Relaxed structures: GeSSe

The S and Se atoms of GeSSe were arranged in different patterns on the sites that they share. All patterns used one cell of 12 atoms with 8 of these sites, and the atoms and the lattice relaxed.

GeSSe (C2), relaxed in PBEsol (GPAW):
{"group": "C2", "cell": {"a": 8.033, "b": 9.327, "c": 5.583, "beta": 133.98}, "sites": [["Ge", "2a", 0, 0.1273, 0], ["Ge", "2b", 0, 0.3728, 0.5], ["S", "4c", 0.2313, 0.25, 0.4812], ["Se", "4c", 0.2499, 0.5, 0.0101]]}
